Relaxed structures: SrPbH2O2ClBr

A uniaxial stress strained SrPbH2O2ClBr along [11-20]. Positive strain is tensile. Indices refer to the conventional cell of the ordered crystal (P3m1). The atoms and the rest of the lattice relaxed, so that the only stress is the imposed one.

SrPbH2O2ClBr (P3m1), relaxed in HSE06 (VASP):
{"group": "P3m1", "cell": {"a": 4.2, "c": 10.305}, "sites": [["Br", "1a", 0, 0, 0.6844], ["Cl", "1b", "1/3", "2/3", 0.1848], ["H", "1c", "2/3", "1/3", 0.3297], ["H", "1c", "2/3", "1/3", 0.8387], ["O", "1c", "2/3", "1/3", 0.4236], ["O", "1c", "2/3", "1/3", 0.9327], ["Pb", "1a", 0, 0, 0.9978], ["Sr", "1b", "1/3", "2/3", 0.4824]]}

SrPbH2O2ClBr (P3m1), relaxed in PBEsol (VASP):
{"group": "P3m1", "cell": {"a": 4.147, "c": 10.154}, "sites": [["Br", "1a", 0, 0, 0.6871], ["Cl", "1b", "1/3", "2/3", 0.1875], ["H", "1c", "2/3", "1/3", 0.3268], ["H", "1c", "2/3", "1/3", 0.8347], ["O", "1c", "2/3", "1/3", 0.4235], ["O", "1c", "2/3", "1/3", 0.9317], ["Pb", "1a", 0, 0, 0.9991], ["Sr", "1b", "1/3", "2/3", 0.4837]]}

SrPbH2O2ClBr (P3m1), relaxed in r2SCAN (VASP):
{"group": "P3m1", "cell": {"a": 4.187, "c": 10.257}, "sites": [["Br", "1a", 0, 0, 0.6855], ["Cl", "1b", "1/3", "2/3", 0.1865], ["H", "1c", "2/3", "1/3", 0.3284], ["H", "1c", "2/3", "1/3", 0.8374], ["O", "1c", "2/3", "1/3", 0.423], ["O", "1c", "2/3", "1/3", 0.9322], ["Pb", "1a", 0, 0, 0.9982], ["Sr", "1b", "1/3", "2/3", 0.4828]]}

SrPbH2O2ClBr (P3m1), relaxed in MS1 (VASP):
{"group": "P3m1", "cell": {"a": 4.216, "c": 10.34}, "sites": [["Br", "1a", 0, 0, 0.6849], ["Cl", "1b", "1/3", "2/3", 0.1847], ["H", "1c", "2/3", "1/3", 0.3291], ["H", "1c", "2/3", "1/3", 0.8392], ["O", "1c", "2/3", "1/3", 0.423], ["O", "1c", "2/3", "1/3", 0.9334], ["Pb", "1a", 0, 0, 0.9977], ["Sr", "1b", "1/3", "2/3", 0.4821]]}

SrPbH2O2ClBr (P3m1), relaxed in LDA (SIESTA):
{"group": "P3m1", "cell": {"a": 4.085, "c": 10.033}, "sites": [["Br", "1a", 0, 0, 0.689], ["Cl", "1b", "1/3", "2/3", 0.1912], ["H", "1c", "2/3", "1/3", 0.3241], ["H", "1c", "2/3", "1/3", 0.8301], ["O", "1c", "2/3", "1/3", 0.4234], ["O", "1c", "2/3", "1/3", 0.9298], ["Pb", "1a", 0, 0, 0.0012], ["Sr", "1b", "1/3", "2/3", 0.4852]]}

SrPbH2O2ClBr (P3m1), -0.8% uniaxial strain along [11-20], relaxed in HSE06 (VASP):
{"group": "Cm", "cell": {"a": 7.299, "b": 4.166, "c": 10.324, "beta": 90.03}, "sites": [["Br", "2a", 0, 0, 0.3155], ["Cl", "2a", 0.1669, 0.5, 0.815], ["H", "2a", 0.3317, 0, 0.1615], ["H", "2a", 0.3353, 0, 0.6703], ["O", "2a", 0.3315, 0, 0.0676], ["O", "2a", 0.3353, 0, 0.5766], ["Pb", "2a", 0.4987, 0.5, 0.002], ["Sr", "2a", 0.1673, 0.5, 0.5173]]}

SrPbH2O2ClBr (P3m1), -0.8% uniaxial strain along [11-20], relaxed in PBEsol (VASP):
{"group": "Cm", "cell": {"a": 7.208, "b": 4.114, "c": 10.172, "beta": 90.01}, "sites": [["Br", "2a", 0.4997, 0.5, 0.3128], ["Cl", "2a", 0.1673, 0.5, 0.8122], ["H", "2a", 0.3319, 0, 0.1655], ["H", "2a", 0.3349, 0, 0.6733], ["O", "2a", 0.3314, 0, 0.0686], ["O", "2a", 0.3353, 0, 0.5767], ["Pb", "2a", 0.4991, 0.5, 0.0006], ["Sr", "2a", 0.1671, 0.5, 0.5161]]}

SrPbH2O2ClBr (P3m1), -0.8% uniaxial strain along [11-20], relaxed in r2SCAN (VASP):
{"group": "Cm", "cell": {"a": 7.279, "b": 4.153, "c": 10.274, "beta": 90.03}, "sites": [["Br", "2a", 0.5, 0.5, 0.3144], ["Cl", "2a", 0.167, 0.5, 0.8132], ["H", "2a", 0.3315, 0, 0.1628], ["H", "2a", 0.3354, 0, 0.6716], ["O", "2a", 0.3312, 0, 0.0681], ["O", "2a", 0.3355, 0, 0.5772], ["Pb", "2a", 0.4987, 0.5, 0.0015], ["Sr", "2a", 0.1674, 0.5, 0.517]]}

SrPbH2O2ClBr (P3m1), -0.8% uniaxial strain along [11-20], relaxed in MS1 (VASP):
{"group": "Cm", "cell": {"a": 7.327, "b": 4.182, "c": 10.359, "beta": 90.03}, "sites": [["Br", "2a", 0.5, 0.5, 0.3151], ["Cl", "2a", 0.1668, 0.5, 0.8151], ["H", "2a", 0.3317, 0, 0.1609], ["H", "2a", 0.3353, 0, 0.671], ["O", "2a", 0.3315, 0, 0.0669], ["O", "2a", 0.3353, 0, 0.5772], ["Pb", "2a", 0.4988, 0.5, 0.002], ["Sr", "2a", 0.1673, 0.5, 0.5177]]}

SrPbH2O2ClBr (P3m1), -0.8% uniaxial strain along [11-20], relaxed in LDA (SIESTA):
{"group": "Cm", "cell": {"a": 7.102, "b": 4.052, "c": 10.048, "beta": 90.01}, "sites": [["Br", "2a", 0.4996, 0.5, 0.3108], ["Cl", "2a", 0.1674, 0.5, 0.8085], ["H", "2a", 0.3316, 0, 0.1701], ["H", "2a", 0.3351, 0, 0.676], ["O", "2a", 0.3311, 0, 0.0706], ["O", "2a", 0.3355, 0, 0.5769], ["Pb", "2a", 0.4991, 0.5, 0.9985], ["Sr", "2a", 0.1673, 0.5, 0.5146]]}

SrPbH2O2ClBr (P3m1), +0.8% uniaxial strain along [11-20], relaxed in HSE06 (VASP):
{"group": "Cm", "cell": {"a": 7.25, "b": 4.233, "c": 10.287, "beta": 90.03}, "sites": [["Br", "2a", 0.0002, 0, 0.3156], ["Cl", "2a", 0.3334, 0, 0.8154], ["H", "2a", 0.1648, 0.5, 0.1612], ["H", "2a", 0.1688, 0.5, 0.6702], ["O", "2a", 0.1647, 0.5, 0.067], ["O", "2a", 0.1688, 0.5, 0.5762], ["Pb", "2a", 0.4985, 0.5, 0.0025], ["Sr", "2a", 0.3341, 0, 0.5178]]}

SrPbH2O2ClBr (P3m1), +0.8% uniaxial strain along [11-20], relaxed in PBEsol (VASP):
{"group": "Cm", "cell": {"a": 7.157, "b": 4.18, "c": 10.135, "beta": 90.01}, "sites": [["Br", "2a", 0.4997, 0.5, 0.313], ["Cl", "2a", 0.3339, 0, 0.8127], ["H", "2a", 0.1652, 0.5, 0.1652], ["H", "2a", 0.1682, 0.5, 0.6732], ["O", "2a", 0.1647, 0.5, 0.068], ["O", "2a", 0.1686, 0.5, 0.5762], ["Pb", "2a", 0.4991, 0.5, 0.0011], ["Sr", "2a", 0.3338, 0, 0.5165]]}

SrPbH2O2ClBr (P3m1), +0.8% uniaxial strain along [11-20], relaxed in r2SCAN (VASP):
{"group": "Cm", "cell": {"a": 7.225, "b": 4.22, "c": 10.24, "beta": 90.03}, "sites": [["Br", "2a", 0, 0, 0.3145], ["Cl", "2a", 0.3335, 0, 0.8137], ["H", "2a", 0.1648, 0.5, 0.1625], ["H", "2a", 0.1688, 0.5, 0.6715], ["O", "2a", 0.1645, 0.5, 0.0675], ["O", "2a", 0.1689, 0.5, 0.5768], ["Pb", "2a", 0.4986, 0.5, 0.002], ["Sr", "2a", 0.3341, 0, 0.5174]]}

SrPbH2O2ClBr (P3m1), +0.8% uniaxial strain along [11-20], relaxed in MS1 (VASP):
{"group": "Cm", "cell": {"a": 7.277, "b": 4.249, "c": 10.321, "beta": 90.03}, "sites": [["Br", "2a", 0.5, 0.5, 0.3152], ["Cl", "2a", 0.3335, 0, 0.8155], ["H", "2a", 0.1651, 0.5, 0.1607], ["H", "2a", 0.1685, 0.5, 0.6708], ["O", "2a", 0.1649, 0.5, 0.0664], ["O", "2a", 0.1686, 0.5, 0.5767], ["Pb", "2a", 0.4989, 0.5, 0.0026], ["Sr", "2a", 0.3339, 0, 0.5181]]}

SrPbH2O2ClBr (P3m1), +0.8% uniaxial strain along [11-20], relaxed in LDA (SIESTA):
{"group": "Cm", "cell": {"a": 7.047, "b": 4.118, "c": 10.018, "beta": 90.01}, "sites": [["Br", "2a", 0.4995, 0.5, 0.6889], ["Cl", "2a", 0.3344, 0, 0.191], ["H", "2a", 0.1651, 0.5, 0.8303], ["H", "2a", 0.1681, 0.5, 0.3242], ["O", "2a", 0.1645, 0.5, 0.9301], ["O", "2a", 0.1687, 0.5, 0.4236], ["Pb", "2a", 0.4992, 0.5, 0.0011], ["Sr", "2a", 0.3338, 0, 0.485]]}

SrPbH2O2ClBr (P3m1), +1.6% uniaxial strain along [11-20], relaxed in HSE06 (VASP):
{"group": "Cm", "cell": {"a": 7.224, "b": 4.267, "c": 10.269, "beta": 90.07}, "sites": [["Br", "2a", 0.0003, 0, 0.3157], ["Cl", "2a", 0.3334, 0, 0.8156], ["H", "2a", 0.1631, 0.5, 0.1611], ["H", "2a", 0.171, 0.5, 0.6701], ["O", "2a", 0.1628, 0.5, 0.0667], ["O", "2a", 0.1709, 0.5, 0.5759], ["Pb", "2a", 0.497, 0.5, 0.0027], ["Sr", "2a", 0.3348, 0, 0.518]]}

SrPbH2O2ClBr (P3m1), +1.6% uniaxial strain along [11-20], relaxed in PBEsol (VASP):
{"group": "Cm", "cell": {"a": 7.129, "b": 4.213, "c": 10.12, "beta": 90.04}, "sites": [["Br", "2a", 0.4996, 0.5, 0.3131], ["Cl", "2a", 0.3343, 0, 0.813], ["H", "2a", 0.1634, 0.5, 0.165], ["H", "2a", 0.1702, 0.5, 0.673], ["O", "2a", 0.1626, 0.5, 0.0677], ["O", "2a", 0.1708, 0.5, 0.576], ["Pb", "2a", 0.4979, 0.5, 0.0014], ["Sr", "2a", 0.3345, 0, 0.5167]]}

SrPbH2O2ClBr (P3m1), +1.6% uniaxial strain along [11-20], relaxed in r2SCAN (VASP):
{"group": "Cm", "cell": {"a": 7.197, "b": 4.254, "c": 10.224, "beta": 90.06}, "sites": [["Br", "2a", 0.0001, 0, 0.3146], ["Cl", "2a", 0.3337, 0, 0.8138], ["H", "2a", 0.1628, 0.5, 0.1623], ["H", "2a", 0.1711, 0.5, 0.6715], ["O", "2a", 0.1623, 0.5, 0.0673], ["O", "2a", 0.1712, 0.5, 0.5766], ["Pb", "2a", 0.4972, 0.5, 0.0022], ["Sr", "2a", 0.335, 0, 0.5177]]}

SrPbH2O2ClBr (P3m1), +1.6% uniaxial strain along [11-20], relaxed in MS1 (VASP):
{"group": "Cm", "cell": {"a": 7.253, "b": 4.283, "c": 10.302, "beta": 90.05}, "sites": [["Br", "2a", 0.5, 0.5, 0.3152], ["Cl", "2a", 0.3336, 0, 0.8156], ["H", "2a", 0.1636, 0.5, 0.1606], ["H", "2a", 0.1704, 0.5, 0.6707], ["O", "2a", 0.1631, 0.5, 0.0661], ["O", "2a", 0.1705, 0.5, 0.5764], ["Pb", "2a", 0.4978, 0.5, 0.0029], ["Sr", "2a", 0.3344, 0, 0.5184]]}

SrPbH2O2ClBr (P3m1), +1.6% uniaxial strain along [11-20], relaxed in LDA (SIESTA):
{"group": "Cm", "cell": {"a": 7.018, "b": 4.15, "c": 10.002, "beta": 90.01}, "sites": [["Br", "2a", 0.4992, 0.5, 0.3113], ["Cl", "2a", 0.335, 0, 0.8093], ["H", "2a", 0.1631, 0.5, 0.1695], ["H", "2a", 0.1701, 0.5, 0.6757], ["O", "2a", 0.1621, 0.5, 0.0696], ["O", "2a", 0.1711, 0.5, 0.5762], ["Pb", "2a", 0.4981, 0.5, 0.9991], ["Sr", "2a", 0.3346, 0, 0.5152]]}

SrPbH2O2ClBr (P3m1), +1.6% uniaxial strain along [11-20], other dimensions held, relaxed in HSE06 (VASP):
{"group": "Cm", "cell": {"a": 7.274, "b": 4.267, "c": 10.307, "beta": 90.0}, "sites": [["Br", "2a", 0.0004, 0, 0.6838], ["Cl", "2a", 0.3336, 0, 0.1838], ["H", "2a", 0.1642, 0.5, 0.8397], ["H", "2a", 0.1693, 0.5, 0.3304], ["O", "2a", 0.1642, 0.5, 0.9337], ["O", "2a", 0.1694, 0.5, 0.4242], ["Pb", "2a", 0.4981, 0.5, 0.9969], ["Sr", "2a", 0.3343, 0, 0.4816]]}

SrPbH2O2ClBr (P3m1), +1.6% uniaxial strain along [11-20], other dimensions held, relaxed in PBEsol (VASP):
{"group": "Cm", "cell": {"a": 7.182, "b": 4.213, "c": 10.154, "beta": 90.0}, "sites": [["Br", "2a", 0.4999, 0.5, 0.6864], ["Cl", "2a", 0.334, 0, 0.1864], ["H", "2a", 0.1643, 0.5, 0.8358], ["H", "2a", 0.1691, 0.5, 0.3274], ["O", "2a", 0.1639, 0.5, 0.9328], ["O", "2a", 0.1695, 0.5, 0.4242], ["Pb", "2a", 0.4986, 0.5, 0.9982], ["Sr", "2a", 0.3342, 0, 0.4828]]}

SrPbH2O2ClBr (P3m1), +1.6% uniaxial strain along [11-20], other dimensions held, relaxed in r2SCAN (VASP):
{"group": "Cm", "cell": {"a": 7.252, "b": 4.254, "c": 10.257, "beta": 90.0}, "sites": [["Br", "2a", 0.0002, 0, 0.6849], ["Cl", "2a", 0.3336, 0, 0.1855], ["H", "2a", 0.164, 0.5, 0.8384], ["H", "2a", 0.1695, 0.5, 0.3291], ["O", "2a", 0.1638, 0.5, 0.9332], ["O", "2a", 0.1696, 0.5, 0.4237], ["Pb", "2a", 0.4981, 0.5, 0.9974], ["Sr", "2a", 0.3344, 0, 0.4819]]}

SrPbH2O2ClBr (P3m1), +1.6% uniaxial strain along [11-20], other dimensions held, relaxed in MS1 (VASP):
{"group": "Cm", "cell": {"a": 7.302, "b": 4.283, "c": 10.339, "beta": 90.0}, "sites": [["Br", "2a", 0.0003, 0, 0.6843], ["Cl", "2a", 0.3336, 0, 0.1837], ["H", "2a", 0.1644, 0.5, 0.8402], ["H", "2a", 0.1692, 0.5, 0.3297], ["O", "2a", 0.1642, 0.5, 0.9344], ["O", "2a", 0.1693, 0.5, 0.4237], ["Pb", "2a", 0.4983, 0.5, 0.9968], ["Sr", "2a", 0.3342, 0, 0.4813]]}

SrPbH2O2ClBr (P3m1), +1.6% uniaxial strain along [11-20], other dimensions held, relaxed in LDA (SIESTA):
{"group": "Cm", "cell": {"a": 7.076, "b": 4.15, "c": 10.033, "beta": 90.0}, "sites": [["Br", "2a", 0.4996, 0.5, 0.6882], ["Cl", "2a", 0.3343, 0, 0.1899], ["H", "2a", 0.1644, 0.5, 0.8314], ["H", "2a", 0.1689, 0.5, 0.3248], ["O", "2a", 0.1637, 0.5, 0.931], ["O", "2a", 0.1695, 0.5, 0.4241], ["Pb", "2a", 0.4988, 0.5, 0.0004], ["Sr", "2a", 0.3342, 0, 0.4843]]}
